Computed properties of CdMgAu2Al (I-4m2)

CdMgAu2Al was derived from CaMgPt2Al (I-4m2) by replacing Ca by Cd, then replacing Pt by Au.

Method
Structure relaxed by r2SCAN in our DFT code. Relaxed separately: the machine-learned potential PET-OMat-S and AM05 (VASP).

Computing times, on virtual CPUs of a shared AMD EPYC server
Method | k-points | One run
r2SCAN (our DFT code) | 9×9×9 | 52 s on 1 CPU
r2SCAN (VASP) | 9×9×9 | not given
AM05 (VASP) | 9×9×9 | not given
r2SCAN (our DFT code, second run) | 9×9×9 | 39 s on 1 CPU
MS-B86bl (VASP) | 9×9×9 | not given
HSE06 (our DFT code) | 7×7×7 | 52 s on 4 CPUs
HISS (our DFT code) | 7×7×7 | 47 s on 4 CPUs
PET-OMat-S | n/a | under 1 s on 1 CPU
One run is the wall time to compute the 5-atom cell from scratch, at fixed geometry with those k-points, plus any analysis of its bands, orbitals and charges, which differs between methods.

A machine-learned potential finds that this structure, once disturbed, distorts and gains at least 45 meV per atom. The density of states is a broadened average over interpolated bands, and can be 20% or more from the value at the Fermi level itself.

Properties
Property | Method and value
Formation energy (eV/atom) | r2SCAN gives −0.271, PET-OMat-S gives −0.278, AM05 gives −0.209
Volume per atom (Å³) | r2SCAN gives 19.76, PET-OMat-S gives 20.25, AM05 gives 19.39
Density of states at E_F (states/eV per atom) | r2SCAN gives 0.34, AM05 gives 0.36
Highest phonon at Γ (cm⁻¹) | r2SCAN gives 345, PET-OMat-S gives 327, AM05 gives 351

It has no band gap in r2SCAN. It has none in HSE06 or HISS either.

Stability
At 0 K, r2SCAN finds no imaginary vibration at the zone centre, though PBEsol in our DFT code finds it unstable against strain.

Structure
The crystal is tetragonal, I-4m2 (No. 119), with a = 4.040 Å, c = 12.104 Å. Its sites are Mg 2c (0, 1/2, 1/4); Al 2d (1/2, 0, 1/4); Cd 2a (0, 0, 0); Au 4e (0, 0, 0.3877).